Relaxed structures: SnGeO4

In SnGeO4, a fraction x of the Ge atoms was replaced by Si. Every composition used one cell of 12 atoms with 2 of these sites, and the atoms and the lattice relaxed.

SnGeO4 (I41md), relaxed in PBE+D3(BJ) (CP2K):
{"group": "I4_1md", "cell": {"a": 6.586, "c": 6.186}, "sites": [["Ge", "4a", 0, 0, 0.7525], ["O", "8b", 0, 0.3064, 0.7662], ["O", "8b", 0, 0.3105, 0.233], ["Sn", "4a", 0, 0, 0.2492]]}

Sn2SiGeO8 (Imm2), relaxed in PBE+D3(BJ) (CP2K):
{"group": "Imm2", "cell": {"a": 6.486, "b": 6.512, "c": 6.069}, "sites": [["Ge", "2a", 0, 0, 0.2474], ["O", "4c", 0.1838, 0.5, 0.281], ["O", "4c", 0.1869, 0.5, 0.7198], ["O", "4d", 0, 0.1917, 0.0171], ["O", "4d", 0, 0.1991, 0.4845], ["Si", "2b", 0, 0.5, 0.4966], ["Sn", "2a", 0, 0, 0.7505], ["Sn", "2b", 0, 0.5, 0.0005]]}

SnSiO4 (I41md), unstable to distortion according to a learned potential, relaxed in PBE+D3(BJ) (CP2K):
{"group": "I4_1md", "cell": {"a": 6.412, "c": 5.959}, "sites": [["O", "8b", 0, 0.3084, 0.7793], ["O", "8b", 0, 0.3141, 0.219], ["Si", "4a", 0, 0, 0.7537], ["Sn", "4a", 0, 0, 0.2498]]}
